Tetragonal FeNiZn4Ag2 from first principles

This crystal was built from MnNiZn6 (P4/mmm) by replacing 33.3% of the Zn by Cd in an ordered pattern, then replacing Mn by Fe, then replacing Cd by Ag.

Method
Structure relaxed by PBEsol in the program VASP. Also run on that structure: r2SCAN (VASP). Relaxed separately: the machine-learned potential PET-OMat-S.

Computing times, on virtual CPUs of a shared Intel Xeon server
Method | k-points | One run
PBEsol (VASP) | 7×7×9 | not given
r2SCAN (VASP) | 7×7×9 | not given
PET-OMat-S | n/a | under 1 s on 1 CPU
PBEsol+DMFT (w2dynamics) | 10×6×6 | 13 min on 8 CPUs
One run is the wall time to compute the 8-atom cell from scratch, at fixed geometry with those k-points, plus any analysis of its bands, orbitals and charges, which differs between methods. DMFT's k-points and times are for primitive cells, which can have fewer atoms, and one run covers its bands and all the iterations of its loop.

The density of states is a broadened average over interpolated bands, and can be 20% or more from the value at the Fermi level itself. The spins were started parallel, and another order may lie lower. The k-mesh alone can make changes of about 3% in the density of states, so its trend here is hardly resolved.

Properties
Formation energy (eV/atom): PBEsol gives 0.003, PET-OMat-S gives 0.005
Spin moment per atom (μB): PBEsol gives 0.26, r2SCAN gives 0.30
Volume per atom (Å³): PBEsol gives 13.49, PET-OMat-S gives 14.22
Bulk modulus (GPa): PET-OMat-S gives 103
Density of states within 0.4 eV of E_F (states/eV per atom): PBEsol gives 0.53, r2SCAN gives 0.43

It has no band gap in PBEsol, and the states at the Fermi level are mainly Fe d and Ni d. PBEsol in the program GPAW has no result, as it didn't converge within the allowed steps. Dynamical mean-field theory (PBEsol+DMFT in w2dynamics; U = 6.6 eV and J = 0.82 eV on Fe d; U = 8.5 eV and J = 0.93 eV on Ni d) describes the paramagnet at 600 K. Such results depend on U and J. The paramagnet is a metal whose quasiparticles are damped, so its mass enhancement is rough. It has a mass enhancement of 4.1 and unscreened d moments of up to 1.7 μB.

Stability
At 0 K, PET-OMat-S finds no imaginary vibration in a supercell of 64 atoms.

Structure
The crystal is tetragonal (P4/mmm). Its primitive cell in POSCAR format:
FeNiZn4Ag2
1.0
5.45 0 0
0 5.45 0
0 0 3.6345
Fe Ni Ag Zn
1 1 2 4
Direct
0 0 0
0.5 0.5 0
0 0.5 0
0.5 0 0
0.2518 0.2518 0.5
0.7482 0.7482 0.5
0.7482 0.2518 0.5
0.2518 0.7482 0.5